Relaxed structures: FeNi6

Films of FeNi6 were cut with (11-20) or (10-11) faces. Each has the bulk's composition, and bare surfaces. Indices refer to the conventional cell of the ordered crystal (R-3). On the cubic axes of the simpler crystal in which Fe and Ni aren't told apart, (11-20) is of the type {321} and (10-11) is of the type {531}. The in-plane lattice was held at the bulk's, and all atoms relaxed.

The (11-20) surface of FeNi6 (R-3), 9.8 Å film, spin-polarized, relaxed in r2SCAN:
21
Lattice="4.2839 0.003 0 -1.4261 5.3457 0 0 0 22.2981" pbc="T T F"
Ni -0.045 3.364 6.603
Ni 2.125 2.318 7.02
Ni 0.026 1.169 7.448
Fe 2.164 0.003 7.82
Ni 2.858 4.228 8.322
Ni 0.728 3.065 8.848
Ni 2.865 1.919 9.287
Ni 0.713 0.739 9.745
Ni 1.441 4.986 10.208
Ni -0.706 3.83 10.684
Fe 1.429 2.674 11.149
Ni 3.564 1.518 11.614
Ni 1.417 0.363 12.09
Ni 2.145 4.61 12.553
Ni -0.007 3.43 13.011
Ni 2.129 2.284 13.45
Ni 0 1.12 13.976
Fe 0.694 5.346 14.479
Ni 2.832 4.179 14.85
Ni 0.732 3.03 15.278
Ni 2.903 1.984 15.695

The (11-20) surface of FeNi6 (R-3), 9.8 Å film, spin-polarized, relaxed in PBEsol:
21
Lattice="4.2569 0 0 -1.4207 5.3081 0 0 0 22.2981" pbc="T T F"
Ni -0.016 3.356 6.64
Ni 2.116 2.281 7.04
Ni 0.017 1.135 7.457
Fe 0.715 5.305 7.864
Ni 2.816 4.19 8.335
Ni 0.717 3.032 8.853
Ni 2.851 1.897 9.303
Ni 0.718 0.74 9.746
Ni 1.423 4.936 10.22
Ni -0.711 3.797 10.688
Fe 1.418 2.654 11.149
Ni 3.547 1.511 11.61
Ni 1.413 0.372 12.078
Ni 2.118 4.568 12.552
Ni -0.015 3.411 12.995
Ni 2.119 2.276 13.445
Ni 0.02 1.118 13.963
Fe 2.122 0.004 14.434
Ni 2.819 4.173 14.841
Ni 0.72 3.027 15.258
Ni 2.852 1.952 15.658
